Relaxed structures: LiMgBi

In LiMgBi, every Mg atom was replaced by Be or Ca. Each began in the structure of LiMgBi, and the atoms and the lattice relaxed within its symmetry.

LiMgBi (P63mc), relaxed in PBEsol (VASP):
{"group": "P6_3mc", "cell": {"a": 4.761, "c": 7.672}, "sites": [["Bi", "2b", "1/3", "2/3", 0.8459], ["Li", "2a", 0, 0, 0.4911], ["Mg", "2b", "1/3", "2/3", 0.2278]]}

LiMgBi (P63mc), relaxed in LDA (GPAW):
{"group": "P6_3mc", "cell": {"a": 4.694, "c": 7.657}, "sites": [["Bi", "2b", "1/3", "2/3", 0.8507], ["Li", "2a", 0, 0, 0.4854], ["Mg", "2b", "1/3", "2/3", 0.2287]]}

LiMgBi (P63mc), relaxed in r2SCAN+D3(BJ) (VASP):
{"group": "P6_3mc", "cell": {"a": 4.719, "c": 7.779}, "sites": [["Bi", "2b", "1/3", "2/3", 0.8561], ["Li", "2a", 0, 0, 0.4778], ["Mg", "2b", "1/3", "2/3", 0.2308]]}

LiBeBi (P63mc), relaxed in PBEsol (VASP):
{"group": "P6_3mc", "cell": {"a": 4.255, "c": 6.903}, "sites": [["Be", "2b", "1/3", "2/3", 0.1972], ["Bi", "2b", "1/3", "2/3", 0.8146], ["Li", "2a", 0, 0, 0.053]]}

LiBeBi (P63mc), relaxed in r2SCAN+D3(BJ) (VASP):
{"group": "P6_3mc", "cell": {"a": 4.245, "c": 6.903}, "sites": [["Be", "2b", "1/3", "2/3", 0.196], ["Bi", "2b", "1/3", "2/3", 0.8142], ["Li", "2a", 0, 0, 0.0545]]}

LiCaBi (P63mc), relaxed in PBEsol (VASP):
{"group": "P6_3mc", "cell": {"a": 4.895, "c": 9.081}, "sites": [["Bi", "2b", "1/3", "2/3", 0.8828], ["Ca", "2b", "1/3", "2/3", 0.2319], ["Li", "2a", 0, 0, 0.4501]]}

LiCaBi (P63mc), relaxed in LDA (GPAW):
{"group": "P6_3mc", "cell": {"a": 4.834, "c": 8.962}, "sites": [["Bi", "2b", "1/3", "2/3", 0.8828], ["Ca", "2b", "1/3", "2/3", 0.2321], ["Li", "2a", 0, 0, 0.4499]]}

LiCaBi (P63mc), relaxed in r2SCAN+D3(BJ) (VASP):
{"group": "P6_3mc", "cell": {"a": 4.902, "c": 9.131}, "sites": [["Bi", "2b", "1/3", "2/3", 0.8851], ["Ca", "2b", "1/3", "2/3", 0.2327], ["Li", "2a", 0, 0, 0.447]]}
